TaPd5Zn4 (P4/mmm)

The starting structure is a calculated one from the Alexandria database (agm003645156).

How was it computed?
Structure relaxed by r2SCAN in our DFT code. Relaxed separately: the hybrid HSE06 (our DFT code), PBEsol (our DFT code) and the machine-learned potential MACE-MPA-0.

Computing times, on virtual CPUs of a shared AMD EPYC server
Method | k-points | One run
r2SCAN (our DFT code) | 11×11×2 | 70 s on 1 CPU
PBEsol (our DFT code) | 11×11×2 | 53 s on 1 CPU
r2SCAN-L (VASP) | 11×11×2 | not given
r2SCAN+rVV10 (our DFT code) | 11×11×2 | 53 s on 1 CPU
HSE06 (our DFT code) | 10×10×2 | 2.1 min on 6 CPUs
MACE-MPA-0 | n/a | under 1 s on 1 CPU
PBEsol+DMFT (w2dynamics) | 12×12×2 | not given
One run is the wall time to compute the 10-atom cell from scratch, at fixed geometry with those k-points, plus any analysis of its bands, orbitals and charges, which differs between methods. DMFT's k-points and times are for primitive cells, which can have fewer atoms, and one run covers its bands and all the iterations of its loop.

HSE06 tends to make a metal's bands too wide and its moments too large, so a GGA is often nearer to measurement. The density of states is a broadened average over interpolated bands, and can be 20% or more from the value at the Fermi level itself.

Where are the atoms?
Tetragonal, P4/mmm (No. 123), with a = 2.859 Å, c = 17.566 Å
Zn 2g (0, 0, 0.2105), 2g (0, 0, 0.4035)
Pd 1d (1/2, 1/2, 1/2), 2h (1/2, 1/2, 0.1119), 2h (1/2, 1/2, 0.3065)
Ta 1a (0, 0, 0)

What does the calculation predict?
Formation energy (eV/atom): r2SCAN gives −0.534, HSE06 gives −0.654, PBEsol gives −0.530, MACE-MPA-0 gives −0.521
Volume per atom (Å³): r2SCAN gives 14.35, HSE06 gives 14.53, PBEsol gives 14.13, MACE-MPA-0 gives 14.86
Bulk modulus (GPa): r2SCAN gives 171, PBEsol gives 178, MACE-MPA-0 gives 144
Density of states at E_F (states/eV per atom): r2SCAN gives 0.32, HSE06 gives 0.28, PBEsol gives 0.32
Shear modulus (GPa): r2SCAN gives 67, PBEsol gives 72, MACE-MPA-0 gives 56
Debye temperature from elasticity (K): r2SCAN gives 335, PBEsol gives 346, MACE-MPA-0 gives 309
Highest phonon at Γ (cm⁻¹): PBEsol gives 216, MACE-MPA-0 gives 184

It has no band gap in r2SCAN, and the states at the Fermi level are mainly Ta d and Pd d. It has none in HSE06 either. Dynamical mean-field theory (PBEsol+DMFT in w2dynamics; U = 5.1 eV and J = 0.7 eV on Pd d) describes the paramagnet at 600 K. Such results depend on U and J. The paramagnet is a Fermi liquid. It has a mass enhancement of 1.0 and no large unscreened d moment.

What is known of its stability?
At 0 K, PBEsol finds no imaginary vibration at the zone centre.